Relaxed structures: Cu3AsS4

In Cu3AsS4, one Cu atom in 12 was replaced by Be, B or Sc. All runs used one cell of 32 atoms, in which the atoms and the lattice relaxed.

Cu3AsS4 (P-43m), relaxed in mBEEF (VASP):
{"group": "P-43m", "cell": {"a": 5.273}, "sites": [["As", "1a", 0, 0, 0], ["Cu", "3c", 0, 0.5, 0.5], ["S", "4e", 0.249, 0.249, 0.751]]}

Be substituting for Cu in Cu3AsS4 (P-43m), 1 in 12, relaxed in r2SCAN (VASP):
{"group": "I-42m", "cell": {"a": 10.473, "c": 10.55}, "sites": [["As", "8i", 0.2485, 0.2485, 0.5049], ["Be", "2b", 0, 0, 0.5], ["Cu", "2a", 0, 0, 0], ["Cu", "4c", 0, 0.5, 0], ["Cu", "16j", 0.0038, 0.2468, 0.7475], ["S", "8i", 0.1127, 0.1127, 0.3759], ["S", "8i", 0.1265, 0.1265, 0.8785], ["S", "16j", 0.1214, 0.3739, 0.1289]]}

Be substituting for Cu in Cu3AsS4 (P-43m), 1 in 12, relaxed in PBEsol (Quantum ESPRESSO):
{"group": "I-42m", "cell": {"a": 10.419, "c": 10.463}, "sites": [["As", "8i", 0.2483, 0.2483, 0.504], ["Be", "2b", 0, 0, 0.5], ["Cu", "2a", 0, 0, 0], ["Cu", "4c", 0, 0.5, 0], ["Cu", "16j", 0.0039, 0.2472, 0.7471], ["S", "8i", 0.1113, 0.1113, 0.3741], ["S", "8i", 0.1239, 0.1239, 0.8758], ["S", "16j", 0.1191, 0.3756, 0.1308]]}

Be substituting for Cu in Cu3AsS4 (P-43m), 1 in 12, relaxed in mBEEF (VASP):
{"group": "I-42m", "cell": {"a": 10.5, "c": 10.585}, "sites": [["As", "8i", 0.2485, 0.2485, 0.5048], ["Be", "2b", 0, 0, 0.5], ["Cu", "2a", 0, 0, 0], ["Cu", "4c", 0, 0.5, 0], ["Cu", "16j", 0.0037, 0.2466, 0.7465], ["S", "8i", 0.1135, 0.1135, 0.3783], ["S", "8i", 0.1277, 0.1277, 0.8791], ["S", "16j", 0.1226, 0.3723, 0.1276]]}

B substituting for Cu in Cu3AsS4 (P-43m), 1 in 12, relaxed in r2SCAN (VASP):
{"group": "I-42m", "cell": {"a": 10.58, "c": 10.356}, "sites": [["As", "8i", 0.2486, 0.2486, 0.005], ["B", "2a", 0, 0, 0], ["Cu", "2b", 0, 0, 0.5], ["Cu", "4c", 0, 0.5, 0], ["Cu", "16j", 0.0106, 0.2441, 0.2434], ["S", "8i", 0.0926, 0.0926, 0.8737], ["S", "8i", 0.126, 0.126, 0.3833], ["S", "16j", 0.1178, 0.3673, 0.6324]]}

B substituting for Cu in Cu3AsS4 (P-43m), 1 in 12, relaxed in PBEsol (Quantum ESPRESSO):
{"group": "I-42m", "cell": {"a": 10.492, "c": 10.274}, "sites": [["As", "8i", 0.2477, 0.2477, 0.0039], ["B", "2a", 0, 0, 0], ["Cu", "2b", 0, 0, 0.5], ["Cu", "4c", 0, 0.5, 0], ["Cu", "16j", 0.01, 0.2447, 0.2424], ["S", "8i", 0.0937, 0.0937, 0.8737], ["S", "8i", 0.1245, 0.1245, 0.3803], ["S", "16j", 0.1158, 0.3691, 0.6332]]}

Sc substituting for Cu in Cu3AsS4 (P-43m), 1 in 12, relaxed in r2SCAN (VASP):
{"group": "I-42m", "cell": {"a": 10.678, "c": 10.576}, "sites": [["As", "8i", 0.2439, 0.2439, 0.5051], ["Cu", "2b", 0, 0, 0.5], ["Cu", "4c", 0, 0.5, 0], ["Cu", "16j", 0.006, 0.2528, 0.2505], ["S", "8i", 0.1226, 0.1226, 0.3754], ["S", "8i", 0.13, 0.13, 0.862], ["S", "16j", 0.1199, 0.3761, 0.6277], ["Sc", "2a", 0, 0, 0]]}

Sc substituting for Cu in Cu3AsS4 (P-43m), 1 in 12, relaxed in PBEsol (Quantum ESPRESSO):
{"group": "I-42m", "cell": {"a": 10.608, "c": 10.477}, "sites": [["As", "8i", 0.2438, 0.2438, 0.5049], ["Cu", "2b", 0, 0, 0.5], ["Cu", "4c", 0, 0.5, 0], ["Cu", "16j", 0.0057, 0.2525, 0.2501], ["S", "8i", 0.1204, 0.1204, 0.3725], ["S", "8i", 0.13, 0.13, 0.8612], ["S", "16j", 0.1176, 0.3783, 0.6296], ["Sc", "2a", 0, 0, 0]]}
